Relaxed structures: NbCrCN

Biaxial strain was applied to NbCrCN in the (11-20) plane. Positive strain is tensile. The atoms and the rest of the lattice relaxed, so that the only stress is the imposed one.

NbCrCN (P3m1), +1% biaxial strain in the (11-20) plane, relaxed in PBE (Quantum ESPRESSO):
{"group": "Cm", "cell": {"a": 4.995, "b": 2.837, "c": 5.579, "beta": 90.0}, "sites": [["C", "2a", 0.166, 0.5, 0.0266], ["Cr", "2a", 0.3331, 0, 0.2484], ["N", "2a", 0.1667, 0.5, 0.4775], ["Nb", "2a", 0.3342, 0, 0.7475]]}

NbCrCN (P3m1), +2% biaxial strain in the (11-20) plane, relaxed in PBE (Quantum ESPRESSO):
{"group": "Cm", "cell": {"a": 5.045, "b": 2.82, "c": 5.634, "beta": 90.0}, "sites": [["C", "2a", 0.1655, 0.5, 0.027], ["Cr", "2a", 0.3327, 0, 0.2483], ["N", "2a", 0.167, 0.5, 0.4773], ["Nb", "2a", 0.3348, 0, 0.7473]]}

NbCrCN (P3m1), +3% biaxial strain in the (11-20) plane, relaxed in PBE (Quantum ESPRESSO):
{"group": "Cm", "cell": {"a": 5.094, "b": 2.805, "c": 5.689, "beta": 90.0}, "sites": [["C", "2a", 0.1651, 0.5, 0.0275], ["Cr", "2a", 0.3322, 0, 0.2481], ["N", "2a", 0.1675, 0.5, 0.4773], ["Nb", "2a", 0.3352, 0, 0.7471]]}

NbCrCN (P3m1), +3% biaxial strain in the (11-20) plane, other dimensions held, relaxed in PBE (Quantum ESPRESSO):
{"group": "Cm", "cell": {"a": 5.094, "b": 2.856, "c": 5.689, "beta": 90.0}, "sites": [["C", "2a", 0.1657, 0.5, 0.0268], ["Cr", "2a", 0.3325, 0, 0.2478], ["N", "2a", 0.1673, 0.5, 0.4783], ["Nb", "2a", 0.3345, 0, 0.7471]]}
